Relaxed structures: NiSbSe4

Hydrostatic pressure was applied to NiSbSe4. The atoms and the lattice relaxed at each pressure.

NiSbSe4 (C2/m), relaxed in r2SCAN+rVV10:
{"group": "C2/m", "cell": {"a": 11.734, "b": 3.683, "c": 6.329, "beta": 100.68}, "sites": [["Ni", "2a", 0, 0, 0], ["Sb", "2d", 0, 0.5, 0.5], ["Se", "4i", 0.1193, 0.5, 0.9077], ["Se", "4i", 0.1321, 0, 0.3413]]}

NiSbSe4 (C2/m), at 0.5 GPa, relaxed in r2SCAN+rVV10:
{"group": "C2/m", "cell": {"a": 11.603, "b": 3.677, "c": 6.324, "beta": 100.71}, "sites": [["Ni", "2a", 0, 0, 0], ["Sb", "2d", 0, 0.5, 0.5], ["Se", "4i", 0.1205, 0.5, 0.9081], ["Se", "4i", 0.1336, 0, 0.3414]]}

NiSbSe4 (C2/m), at 0.5 GPa, relaxed in rVV10:
{"group": "C2/m", "cell": {"a": 11.288, "b": 3.785, "c": 6.569, "beta": 99.75}, "sites": [["Ni", "2a", 0, 0, 0], ["Sb", "2d", 0, 0.5, 0.5], ["Se", "4i", 0.1222, 0.5, 0.9081], ["Se", "4i", 0.1402, 0, 0.3333]]}

NiSbSe4 (C2/m), at 1 GPa, relaxed in r2SCAN+rVV10:
{"group": "C2/m", "cell": {"a": 11.489, "b": 3.67, "c": 6.32, "beta": 100.59}, "sites": [["Ni", "2a", 0, 0, 0], ["Sb", "2d", 0, 0.5, 0.5], ["Se", "4i", 0.1212, 0.5, 0.9078], ["Se", "4i", 0.135, 0, 0.3411]]}

NiSbSe4 (C2/m), at 1 GPa, relaxed in rVV10:
{"group": "C2/m", "cell": {"a": 11.256, "b": 3.776, "c": 6.546, "beta": 100.28}, "sites": [["Ni", "2a", 0, 0, 0], ["Sb", "2d", 0, 0.5, 0.5], ["Se", "4i", 0.1232, 0.5, 0.9102], ["Se", "4i", 0.1407, 0, 0.3355]]}

NiSbSe4 (C2/m), at 2 GPa, relaxed in r2SCAN+rVV10:
{"group": "C2/m", "cell": {"a": 11.32, "b": 3.657, "c": 6.309, "beta": 100.52}, "sites": [["Ni", "2a", 0, 0, 0], ["Sb", "2d", 0, 0.5, 0.5], ["Se", "4i", 0.1225, 0.5, 0.9077], ["Se", "4i", 0.1372, 0, 0.3411]]}

NiSbSe4 (C2/m), at 2 GPa, relaxed in rVV10:
{"group": "C2/m", "cell": {"a": 11.164, "b": 3.758, "c": 6.515, "beta": 100.49}, "sites": [["Ni", "2a", 0, 0, 0], ["Sb", "2d", 0, 0.5, 0.5], ["Se", "4i", 0.1243, 0.5, 0.9111], ["Se", "4i", 0.1421, 0, 0.3369]]}
